Relaxed structures: Ga2Al4P3Sb3

Biaxial strain was applied to Ga2Al4P3Sb3 in the (001) plane. Positive strain is tensile. The atoms and the rest of the lattice relaxed, so that the only stress is the imposed one.

Ga2Al4P3Sb3 (P-4m2), relaxed in HSE06 (VASP):
{"group": "P-4m2", "cell": {"a": 4.102, "c": 17.477}, "sites": [["Al", "2g", 0, 0.5, 0.0742], ["Al", "2g", 0, 0.5, 0.4073], ["Ga", "2g", 0, 0.5, 0.7413], ["P", "1b", 0.5, 0.5, 0], ["P", "2f", 0.5, 0.5, 0.3336], ["Sb", "1d", 0, 0, 0.5], ["Sb", "2e", 0, 0, 0.1669]]}

Ga2Al4P3Sb3 (P-4m2), relaxed in PBEsol (VASP):
{"group": "P-4m2", "cell": {"a": 4.098, "c": 17.437}, "sites": [["Al", "2g", 0, 0.5, 0.0741], ["Al", "2g", 0, 0.5, 0.4068], ["Ga", "2g", 0, 0.5, 0.7411], ["P", "1b", 0.5, 0.5, 0], ["P", "2f", 0.5, 0.5, 0.3332], ["Sb", "1d", 0, 0, 0.5], ["Sb", "2e", 0, 0, 0.1673]]}

Ga2Al4P3Sb3 (P-4m2), -1.2% biaxial strain in the (001) plane, relaxed in HSE06 (VASP):
{"group": "P-4m2", "cell": {"a": 4.052, "c": 17.668}, "sites": [["Al", "2g", 0, 0.5, 0.0743], ["Al", "2g", 0, 0.5, 0.4073], ["Ga", "2g", 0, 0.5, 0.7413], ["P", "1b", 0.5, 0.5, 0], ["P", "2f", 0.5, 0.5, 0.3335], ["Sb", "1d", 0, 0, 0.5], ["Sb", "2e", 0, 0, 0.167]]}

Ga2Al4P3Sb3 (P-4m2), -1.2% biaxial strain in the (001) plane, relaxed in PBEsol (VASP):
{"group": "P-4m2", "cell": {"a": 4.049, "c": 17.638}, "sites": [["Al", "2g", 0, 0.5, 0.0742], ["Al", "2g", 0, 0.5, 0.4068], ["Ga", "2g", 0, 0.5, 0.7411], ["P", "1b", 0.5, 0.5, 0], ["P", "2f", 0.5, 0.5, 0.3331], ["Sb", "1d", 0, 0, 0.5], ["Sb", "2e", 0, 0, 0.1675]]}

Ga2Al4P3Sb3 (P-4m2), -1.2% biaxial strain in the (001) plane, relaxed in r2SCAN (VASP):
{"group": "P-4m2", "cell": {"a": 4.057, "c": 17.67}, "sites": [["Al", "2g", 0, 0.5, 0.0742], ["Al", "2g", 0, 0.5, 0.407], ["Ga", "2g", 0, 0.5, 0.7412], ["P", "1b", 0.5, 0.5, 0], ["P", "2f", 0.5, 0.5, 0.3334], ["Sb", "1d", 0, 0, 0.5], ["Sb", "2e", 0, 0, 0.1672]]}

Ga2Al4P3Sb3 (P-4m2), -2.4% biaxial strain in the (001) plane, relaxed in HSE06 (VASP):
{"group": "P-4m2", "cell": {"a": 4.003, "c": 17.851}, "sites": [["Al", "2g", 0, 0.5, 0.0744], ["Al", "2g", 0, 0.5, 0.4073], ["Ga", "2g", 0, 0.5, 0.7413], ["P", "1b", 0.5, 0.5, 0], ["P", "2f", 0.5, 0.5, 0.3334], ["Sb", "1d", 0, 0, 0.5], ["Sb", "2e", 0, 0, 0.1671]]}

Ga2Al4P3Sb3 (P-4m2), -2.4% biaxial strain in the (001) plane, relaxed in PBEsol (VASP):
{"group": "P-4m2", "cell": {"a": 4.0, "c": 17.836}, "sites": [["Al", "2g", 0, 0.5, 0.0743], ["Al", "2g", 0, 0.5, 0.4069], ["Ga", "2g", 0, 0.5, 0.7411], ["P", "1b", 0.5, 0.5, 0], ["P", "2f", 0.5, 0.5, 0.333], ["Sb", "1d", 0, 0, 0.5], ["Sb", "2e", 0, 0, 0.1676]]}

Ga2Al4P3Sb3 (P-4m2), -2.4% biaxial strain in the (001) plane, relaxed in r2SCAN (VASP):
{"group": "P-4m2", "cell": {"a": 4.007, "c": 17.856}, "sites": [["Al", "2g", 0, 0.5, 0.0743], ["Al", "2g", 0, 0.5, 0.407], ["Ga", "2g", 0, 0.5, 0.7412], ["P", "1b", 0.5, 0.5, 0], ["P", "2f", 0.5, 0.5, 0.3333], ["Sb", "1d", 0, 0, 0.5], ["Sb", "2e", 0, 0, 0.1673]]}

Ga2Al4P3Sb3 (P-4m2), -3.6% biaxial strain in the (001) plane, relaxed in HSE06 (VASP):
{"group": "P-4m2", "cell": {"a": 3.954, "c": 18.037}, "sites": [["Al", "2g", 0, 0.5, 0.0745], ["Al", "2g", 0, 0.5, 0.4073], ["Ga", "2g", 0, 0.5, 0.7412], ["P", "1b", 0.5, 0.5, 0], ["P", "2f", 0.5, 0.5, 0.3333], ["Sb", "1d", 0, 0, 0.5], ["Sb", "2e", 0, 0, 0.1672]]}

Ga2Al4P3Sb3 (P-4m2), -3.6% biaxial strain in the (001) plane, relaxed in PBEsol (VASP):
{"group": "P-4m2", "cell": {"a": 3.95, "c": 18.028}, "sites": [["Al", "2g", 0, 0.5, 0.0745], ["Al", "2g", 0, 0.5, 0.4069], ["Ga", "2g", 0, 0.5, 0.741], ["P", "1b", 0.5, 0.5, 0], ["P", "2f", 0.5, 0.5, 0.3329], ["Sb", "1d", 0, 0, 0.5], ["Sb", "2e", 0, 0, 0.1677]]}

Ga2Al4P3Sb3 (P-4m2), -3.6% biaxial strain in the (001) plane, relaxed in r2SCAN (VASP):
{"group": "P-4m2", "cell": {"a": 3.958, "c": 18.039}, "sites": [["Al", "2g", 0, 0.5, 0.0744], ["Al", "2g", 0, 0.5, 0.4071], ["Ga", "2g", 0, 0.5, 0.7411], ["P", "1b", 0.5, 0.5, 0], ["P", "2f", 0.5, 0.5, 0.3332], ["Sb", "1d", 0, 0, 0.5], ["Sb", "2e", 0, 0, 0.1674]]}

Ga2Al4P3Sb3 (P-4m2), -3.6% biaxial strain in the (001) plane, other dimensions held, relaxed in HSE06 (VASP):
{"group": "P-4m2", "cell": {"a": 3.954, "c": 17.474}, "sites": [["Al", "2g", 0, 0.5, 0.0741], ["Al", "2g", 0, 0.5, 0.407], ["Ga", "2g", 0, 0.5, 0.7409], ["P", "1b", 0.5, 0.5, 0], ["P", "2f", 0.5, 0.5, 0.3333], ["Sb", "1d", 0, 0, 0.5], ["Sb", "2e", 0, 0, 0.1671]]}

Ga2Al4P3Sb3 (P-4m2), -3.6% biaxial strain in the (001) plane, other dimensions held, relaxed in PBEsol (VASP):
{"group": "P-4m2", "cell": {"a": 3.95, "c": 17.437}, "sites": [["Al", "2g", 0, 0.5, 0.074], ["Al", "2g", 0, 0.5, 0.4065], ["Ga", "2g", 0, 0.5, 0.7407], ["P", "1b", 0.5, 0.5, 0], ["P", "2f", 0.5, 0.5, 0.3329], ["Sb", "1d", 0, 0, 0.5], ["Sb", "2e", 0, 0, 0.1676]]}

Ga2Al4P3Sb3 (P-4m2), -3.6% biaxial strain in the (001) plane, other dimensions held, relaxed in r2SCAN (VASP):
{"group": "P-4m2", "cell": {"a": 3.958, "c": 17.482}, "sites": [["Al", "2g", 0, 0.5, 0.0741], ["Al", "2g", 0, 0.5, 0.4068], ["Ga", "2g", 0, 0.5, 0.7408], ["P", "1b", 0.5, 0.5, 0], ["P", "2f", 0.5, 0.5, 0.3333], ["Sb", "1d", 0, 0, 0.5], ["Sb", "2e", 0, 0, 0.1674]]}
